Co2ReGa (Fm-3m)

Co2ReGa was built from Co2MnGa (Fm-3m) by replacing Mn by Re.

PBEsol: plane-wave DFT (VASP), gave the structure
MACE-MPA-0: machine-learned potential, relaxed for itself
MS2: meta-GGA DFT (GPAW), at the PBEsol geometry
LDA: plane-wave DFT (GPAW), relaxed for itself

Computing times, on virtual CPUs of a shared server
Method | k-points | One run
PBEsol (VASP) | 11×11×11 | not given
LDA (GPAW) | 11×11×11 | 76 s on 2 CPUs
MS2 (GPAW) | 11×11×11 | 1.8 min on 4 CPUs
MACE-MPA-0 | n/a | under 1 s on 1 CPU
One run is the wall time to compute the 4-atom cell from scratch, at fixed geometry with those k-points, plus any analysis of its bands, orbitals and charges, which differs between methods.

A machine-learned potential finds that this structure, once disturbed, distorts and gains at least 9 meV per atom. The density of states is a broadened average over interpolated bands, and can be 20% or more from the value at the Fermi level itself. Bulk Co2ReGa was computed with parallel spins. At its relaxed geometry under PBEsol, one antiparallel start ends about 35 meV per magnetic atom higher, and no other order was tried.

The crystal is cubic (Fm-3m). Its primitive cell in POSCAR format:
Co2ReGa
1.0
0 2.9029 2.9029
2.9029 0 2.9029
2.9029 2.9029 0
Re Co Ga
1 2 1
Direct
0.5 0.5 0.5
0.25 0.25 0.25
0.75 0.75 0.75
0 0 0

Property | Method and value
Formation energy (eV/atom) | PBEsol gives 0.071, MACE-MPA-0 gives 0.048
Spin moment per atom (μB) | PBEsol gives 0.90, MS2 gives 0.95, LDA gives 0.52
Volume per atom (Å³) | PBEsol gives 12.23, MACE-MPA-0 gives 12.49
Bulk modulus (GPa) | PBEsol gives 242
Density of states at E_F (states/eV per atom) | PBEsol gives 1.00, MS2 gives 0.40, LDA gives 1.75
Shear modulus (GPa) | PBEsol gives 42
Highest phonon at Γ (cm⁻¹) | PBEsol gives 230, MACE-MPA-0 gives 198

It has no band gap in PBEsol, and the states at the Fermi level are mainly Co d and Re d. In GPAW, PBEsol gives a density of states at E_F of 0.91 states/eV per atom and a shear modulus of 55 GPa.

At 0 K, PBEsol finds no imaginary vibration at the zone centre, though MACE-MPA-0 finds it unstable against strain. In PBEsol it is unstable against its elements.